Relaxed structures: ZrOS

A uniaxial stress strained ZrOS along [111]. Positive strain is tensile. The atoms and the rest of the lattice relaxed, so that the only stress is the imposed one.

ZrOS (P213), -0.75% uniaxial strain along [111], relaxed in PBE (ABINIT):
{"group": "R3", "cell": {"a": 8.15, "c": 9.883}, "sites": [["O", "3a", 0, 0, 0.6554], ["O", "9b", 0.0406, 0.7706, 0.1146], ["S", "3a", 0, 0, 0.3323], ["S", "9b", 0.112, 0.3873, 0.556], ["Zr", "3a", 0, 0, 0.0712], ["Zr", "9b", 0.1198, 0.7383, 0.3097]]}

ZrOS (P213), +0.75% uniaxial strain along [111], relaxed in PBE (ABINIT):
{"group": "R3", "cell": {"a": 8.111, "c": 10.033}, "sites": [["O", "3a", 0, 0, 0.3444], ["O", "9b", 0.1033, 0.7072, 0.5516], ["S", "3a", 0, 0, 0.6693], ["S", "9b", 0.0547, 0.4459, 0.777], ["Zr", "3a", 0, 0, 0.9286], ["Zr", "9b", 0.0469, 0.5951, 0.0239]]}

ZrOS (P213), +1.5% uniaxial strain along [111], relaxed in PBE (ABINIT):
{"group": "R3", "cell": {"a": 8.092, "c": 10.107}, "sites": [["O", "3a", 0, 0, 0.3442], ["O", "9b", 0.103, 0.707, 0.5514], ["S", "3a", 0, 0, 0.6701], ["S", "9b", 0.055, 0.4461, 0.7768], ["Zr", "3a", 0, 0, 0.9285], ["Zr", "9b", 0.0463, 0.5952, 0.0242]]}

ZrOS (P213), +1.5% uniaxial strain along [111], other dimensions held, relaxed in PBE (ABINIT):
{"group": "R3", "cell": {"a": 8.131, "c": 10.107}, "sites": [["O", "3a", 0, 0, 0.3446], ["O", "9b", 0.103, 0.7067, 0.5514], ["S", "3a", 0, 0, 0.6705], ["S", "9b", 0.0543, 0.4465, 0.7766], ["Zr", "3a", 0, 0, 0.9283], ["Zr", "9b", 0.0468, 0.5956, 0.0242]]}
